Relaxed structures: HfRh2Al5

One point defect at a time was put into HfRh2Al5: Hf-on-Al antisite (13-fold site); Rh vacancy; Al interstitial. The perfect cell has 40 atoms. Its lattice was held, and the atoms relaxed.

HfRh2Al5 (I4/mmm), relaxed in PBEsol:
{"group": "I4/mmm", "cell": {"a": 4.052, "c": 14.805}, "sites": [["Al", "2b", 0, 0, 0.5], ["Al", "8g", 0, 0.5, 0.144], ["Hf", "2a", 0, 0, 0], ["Rh", "4e", 0, 0, 0.239]]}

A neutral Hf-on-Al antisite (13-fold site) in HfRh2Al5 (I4/mmm), 40-atom cell, relaxed in r2SCAN:
40
Lattice="-4.062 -8.124 0 -8.124 4.062 0 2.031 -6.093 -7.4177" pbc="T T T"
Al -4.058 -10.211 -5.285
Al -10.128 -8.125 -5.296
Hf -6.093 -8.124 -5.274
Al -2.058 -8.123 -5.296
Al 0 -6.093 -5.29
Al -8.128 -6.037 -5.285
Al -4.07 -6.034 -5.288
Al -6.1 -4.063 -5.294
Al -2.024 -4.061 -5.294
Al -4.054 -2.09 -5.288
Rh -10.155 -6.093 -3.881
Rh -2.036 -6.092 -3.898
Rh -6.088 -2.032 -3.898
Rh -6.099 -6.032 -3.767
Rh -2.025 -2.092 -3.767
Rh -8.133 -8.125 -3.546
Rh -4.053 -8.123 -3.546
Rh -8.129 -4.055 -3.544
Rh -4.062 -4.062 -3.521
Rh 0.005 -4.069 -3.544
Al -8.124 -2.031 -2.157
Al -6.093 -8.124 -2.112
Al -8.142 -6.094 -2.129
Al -4.054 -6.099 -2.125
Al -2.031 -4.115 -2.119
Al -10.152 -4.044 -2.13
Al -6.093 -4.009 -2.119
Al -4.07 -2.025 -2.125
Al 0.018 -2.03 -2.129
Al -6.096 -0.018 -2.13
Al -6.08 -6.107 -0.024
Hf -8.121 -4.099 -0.043
Hf -4.062 -4.062 -0.015
Al -10.142 -2.036 -0.011
Al -6.106 -2.026 -0.011
Al -2.044 -2.017 -0.024
Hf -8.127 0.037 -0.043
Hf -4.059 0.007 -0.005
Hf -0.003 -0.007 -0.005
Al -6.093 2.031 -0.005

A neutral Hf-on-Al antisite (13-fold site) in HfRh2Al5 (I4/mmm), 40-atom cell, relaxed in PBEsol:
40
Lattice="-4.0522 -8.1043 0 -8.1043 4.0522 0 2.0261 -6.0783 -7.4024" pbc="T T T"
Al -4.051 -10.179 -5.277
Al -10.109 -8.105 -5.289
Hf -6.078 -8.104 -5.27
Al -2.047 -8.104 -5.289
Al 0 -6.078 -5.283
Al -8.106 -6.029 -5.277
Al -4.062 -6.026 -5.28
Al -6.084 -4.054 -5.286
Al -2.021 -4.051 -5.286
Al -4.043 -2.078 -5.28
Rh -10.13 -6.078 -3.867
Rh -2.031 -6.078 -3.884
Rh -6.073 -2.027 -3.884
Rh -6.085 -6.019 -3.754
Rh -2.02 -2.085 -3.754
Rh -8.114 -8.105 -3.547
Rh -4.042 -8.104 -3.547
Rh -4.052 -4.052 -3.521
Rh 0.005 -4.057 -3.544
Rh -8.109 -4.047 -3.544
Al -8.104 -2.026 -2.152
Al -6.078 -8.104 -2.109
Al -8.123 -6.079 -2.121
Al -4.044 -6.085 -2.117
Al -2.026 -4.105 -2.11
Al -10.128 -4.034 -2.122
Al -6.078 -4 -2.11
Al -4.061 -2.019 -2.117
Al 0.019 -2.025 -2.121
Al -6.081 -0.018 -2.122
Al -6.067 -6.091 -0.024
Hf -8.101 -4.086 -0.042
Hf -4.052 -4.052 -0.015
Al -10.119 -2.032 -0.007
Al -6.09 -2.02 -0.007
Al -2.038 -2.013 -0.024
Hf -8.108 0.034 -0.042
Hf -4.049 0.007 -0.005
Hf -0.003 -0.007 -0.005
Al -6.078 2.026 -0.004

A neutral Rh vacancy in HfRh2Al5 (I4/mmm), 40-atom cell, relaxed in r2SCAN:
{"group": "I4", "cell": {"a": 9.083, "c": 14.835}, "sites": [["Al", "2a", 0, 0, 0.902], ["Al", "4b", 0, 0.5, 0.0442], ["Al", "4b", 0, 0.5, 0.256], ["Al", "8c", 0.0948, 0.1898, 0.251], ["Al", "8c", 0.0975, 0.2005, 0.5446], ["Al", "8c", 0.0988, 0.7012, 0.3993], ["Al", "8c", 0.0998, 0.2014, 0.7562], ["Al", "8c", 0.1026, 0.2042, 0.0456], ["Hf", "2a", 0, 0, 0.4], ["Hf", "8c", 0.0994, 0.7006, 0.9011], ["Rh", "2a", 0, 0, 0.6391], ["Rh", "8c", 0.0993, 0.6995, 0.1381], ["Rh", "8c", 0.1035, 0.6998, 0.6634]]}

A neutral Rh vacancy in HfRh2Al5 (I4/mmm), 40-atom cell, relaxed in PBEsol:
{"group": "I4", "cell": {"a": 9.061, "c": 14.805}, "sites": [["Al", "2a", 0, 0, 0.9022], ["Al", "4b", 0, 0.5, 0.0438], ["Al", "4b", 0, 0.5, 0.2563], ["Al", "8c", 0.0947, 0.1894, 0.2509], ["Al", "8c", 0.0977, 0.2004, 0.5443], ["Al", "8c", 0.0989, 0.7012, 0.3993], ["Al", "8c", 0.0997, 0.2013, 0.7565], ["Al", "8c", 0.1019, 0.2027, 0.0457], ["Hf", "2a", 0, 0, 0.3999], ["Hf", "8c", 0.0994, 0.7006, 0.9011], ["Rh", "2a", 0, 0, 0.6396], ["Rh", "8c", 0.0995, 0.6987, 0.1386], ["Rh", "8c", 0.1037, 0.6999, 0.6629]]}

A neutral Al interstitial in HfRh2Al5 (I4/mmm), 40-atom cell, relaxed in r2SCAN:
{"group": "I4/m", "cell": {"a": 9.083, "c": 14.835}, "sites": [["Al", "4e", 0, 0, 0.4194], ["Al", "8g", 0, 0.5, 0.1411], ["Al", "8h", 0.0944, 0.7019, 0], ["Al", "16i", 0.0918, 0.1983, 0.1449], ["Al", "16i", 0.1162, 0.2279, 0.3536], ["Hf", "2a", 0, 0, 0], ["Hf", "8h", 0.0942, 0.7134, 0.5], ["Rh", "4e", 0, 0, 0.2487], ["Rh", "16i", 0.0986, 0.6999, 0.2645]]}

A neutral Al interstitial in HfRh2Al5 (I4/mmm), 40-atom cell, relaxed in PBEsol:
{"group": "I4/m", "cell": {"a": 9.061, "c": 14.805}, "sites": [["Al", "4e", 0, 0, 0.4198], ["Al", "8g", 0, 0.5, 0.1411], ["Al", "8h", 0.0944, 0.702, 0], ["Al", "16i", 0.092, 0.1982, 0.1449], ["Al", "16i", 0.116, 0.2274, 0.3539], ["Hf", "2a", 0, 0, 0], ["Hf", "8h", 0.0944, 0.7129, 0.5], ["Rh", "4e", 0, 0, 0.2492], ["Rh", "16i", 0.0985, 0.6999, 0.2639]]}
